Relaxed structures: Ca2N2S

Films of Ca2N2S with (010) faces were cut to different thicknesses. Each has the bulk's composition, and bare surfaces. Indices refer to the conventional cell of the ordered crystal (C2/c). The in-plane lattice was held at the bulk's, and all atoms relaxed.

The (010) surface of Ca2N2S (C2/c), 3.9 Å film, relaxed in r2SCAN (VASP):
20
Lattice="13.5363 0.041 0 -1.5003 6.5767 0 0 0 15.633" pbc="T T F"
N 2.538 1.195 6.661
N 10.248 2.134 6.661
S -1.125 4.933 6.71
S 5.643 4.953 6.706
Ca 4.984 0.294 7.092
Ca 7.803 3.035 7.092
Ca 11.791 0.214 7.179
N 9.575 1.24 7.19
N 3.211 2.09 7.19
Ca 0.995 3.116 7.179
N 8.825 4.528 8.443
N 2.461 5.378 8.443
Ca 11.041 3.502 8.454
Ca 4.233 3.583 8.541
Ca 7.052 6.323 8.541
Ca 0.245 6.404 8.454
S -0.375 1.644 8.923
S 6.393 1.665 8.927
N 1.788 4.483 8.972
N 9.498 5.423 8.972

The (010) surface of Ca2N2S (C2/c), 3.9 Å film, relaxed in PBEsol (Quantum ESPRESSO):
20
Lattice="13.3983 0.0065 0 -1.5015 6.5088 0 0 0 15.633" pbc="T T F"
N 2.529 1.147 6.685
N 10.119 2.114 6.685
S -1.126 4.882 6.726
S 5.573 4.885 6.719
Ca 4.947 0.269 7.092
Ca 7.7 2.992 7.092
Ca 11.674 0.179 7.184
N 9.47 1.203 7.214
N 3.177 2.058 7.214
Ca 0.974 3.082 7.184
Ca 10.923 3.434 8.449
N 8.72 4.457 8.419
N 2.426 5.313 8.419
Ca 0.223 6.336 8.449
Ca 4.196 3.523 8.541
Ca 6.95 6.247 8.541
S -0.375 1.627 8.907
S 6.324 1.63 8.914
N 1.778 4.401 8.948
N 9.368 5.368 8.948

The (010) surface of Ca2N2S (C2/c), 5.8 Å film, relaxed in r2SCAN (VASP):
30
Lattice="13.5363 0.041 0 -1.5003 6.5767 0 0 0 17.5646" pbc="T T F"
N 2.62 1.443 6.354
N 10.166 1.886 6.354
S 5.643 4.953 6.492
Ca 4.985 0.049 6.82
Ca 7.801 3.281 6.82
S -1.125 4.933 6.886
N 9.635 1.368 7.271
N 3.151 1.962 7.271
Ca 1.105 3.471 7.332
Ca 10.181 6.435 7.332
N 8.776 4.576 8.249
N 2.51 5.33 8.249
S 6.393 1.665 8.627
Ca 4.283 3.654 8.64
Ca 7.003 6.253 8.64
S -0.375 1.644 8.938
Ca 11.051 3.674 8.924
Ca 0.235 6.232 8.924
N 2.008 4.555 9.315
N 9.278 5.351 9.315
Ca 7.873 3.491 10.233
Ca 3.413 6.415 10.233
N 2.867 1.347 10.294
N 9.92 1.982 10.294
Ca 11.753 0.069 10.745
Ca 1.033 3.26 10.745
S 5.643 4.953 10.679
S -1.125 4.933 11.073
N 9.389 1.464 11.211
N 3.398 1.865 11.211

The (010) surface of Ca2N2S (C2/c), 5.8 Å film, relaxed in PBEsol (Quantum ESPRESSO):
30
Lattice="13.3983 0.0065 0 -1.5015 6.5088 0 0 0 17.5646" pbc="T T F"
N 2.551 1.374 6.445
N 10.096 1.887 6.445
S 5.573 4.885 6.54
Ca 4.943 0.037 6.851
Ca 7.704 3.224 6.851
S -1.126 4.882 6.893
N 9.536 1.322 7.316
N 3.112 1.939 7.316
Ca 1.074 3.418 7.342
Ca 10.072 6.352 7.342
N 8.668 4.503 8.265
N 2.478 5.267 8.265
S 6.324 1.63 8.63
Ca 4.234 3.59 8.658
Ca 6.912 6.179 8.658
S -0.375 1.627 8.934
Ca 10.933 3.594 8.907
Ca 0.213 6.176 8.907
N 1.969 4.5 9.299
N 9.177 5.27 9.299
N 2.837 1.319 10.248
N 9.811 1.942 10.248
Ca 7.773 3.421 10.223
Ca 3.373 6.348 10.223
Ca 11.642 0.04 10.713
Ca 1.005 3.221 10.713
S 5.573 4.885 10.672
S -1.126 4.882 11.025
N 9.25 1.377 11.12
N 3.397 1.884 11.12

The (010) surface of Ca2N2S (C2/c), 7.7 Å film, relaxed in r2SCAN (VASP):
40
Lattice="13.5363 0.041 0 -1.5003 6.5767 0 0 0 19.4962" pbc="T T F"
N 2.673 1.297 6.501
N 10.113 2.032 6.501
S -1.125 4.933 6.734
S 5.643 4.953 6.712
Ca 5.071 0.054 6.958
Ca 7.716 3.275 6.958
Ca 1.024 3.386 7.164
Ca 10.262 6.52 7.164
N 9.617 1.404 7.371
N 3.17 1.926 7.371
N 8.785 4.595 8.35
N 2.501 5.311 8.35
S -0.375 1.644 8.658
S 6.393 1.665 8.69
Ca 11.021 3.573 8.772
Ca 0.265 6.333 8.772
Ca 4.189 3.528 8.872
Ca 7.096 6.378 8.872
N 1.933 4.432 9.131
N 9.353 5.474 9.131
N 2.683 1.144 10.365
N 10.103 2.185 10.365
Ca 4.94 0.239 10.624
Ca 7.847 3.09 10.624
Ca 11.771 0.285 10.724
Ca 1.015 3.045 10.724
S -1.125 4.933 10.838
S 5.643 4.953 10.806
N 9.535 1.306 11.147
N 3.251 2.023 11.147
N 8.866 4.692 12.125
N 2.42 5.214 12.125
Ca 1.774 0.097 12.333
Ca 11.012 3.232 12.333
Ca 4.321 3.343 12.538
Ca 6.965 6.563 12.538
S -0.375 1.644 12.763
S 6.393 1.665 12.784
N 1.923 4.586 12.996
N 9.363 5.32 12.996

The (010) surface of Ca2N2S (C2/c), 7.7 Å film, relaxed in PBEsol (Quantum ESPRESSO):
40
Lattice="13.3983 0.0065 0 -1.5015 6.5088 0 0 0 19.4962" pbc="T T F"
N 2.64 1.222 6.588
N 10.007 2.039 6.588
S -1.126 4.882 6.774
S 5.573 4.885 6.777
Ca 5.033 0.03 6.991
Ca 7.614 3.231 6.991
Ca 1.005 3.363 7.229
Ca 10.142 6.406 7.229
N 9.524 1.359 7.426
N 3.123 1.902 7.426
N 8.671 4.511 8.38
N 2.475 5.259 8.38
S -0.375 1.627 8.685
S 6.324 1.63 8.689
Ca 10.903 3.484 8.772
Ca 0.243 6.285 8.772
Ca 4.134 3.457 8.913
Ca 7.012 6.313 8.913
N 1.903 4.403 9.175
N 9.243 5.367 9.175
N 2.653 1.148 10.321
N 9.994 2.113 10.321
Ca 4.885 0.203 10.583
Ca 7.763 3.058 10.583
Ca 11.653 0.23 10.724
Ca 0.994 3.031 10.724
S -1.126 4.882 10.811
S 5.573 4.885 10.807
N 9.421 1.256 11.116
N 3.226 2.005 11.116
N 8.774 4.613 12.07
N 2.372 5.156 12.07
Ca 1.755 0.109 12.267
Ca 10.892 3.152 12.267
Ca 4.283 3.284 12.505
Ca 6.863 6.485 12.505
S -0.375 1.627 12.722
S 6.324 1.63 12.72
N 1.889 4.476 12.908
N 9.257 5.294 12.908
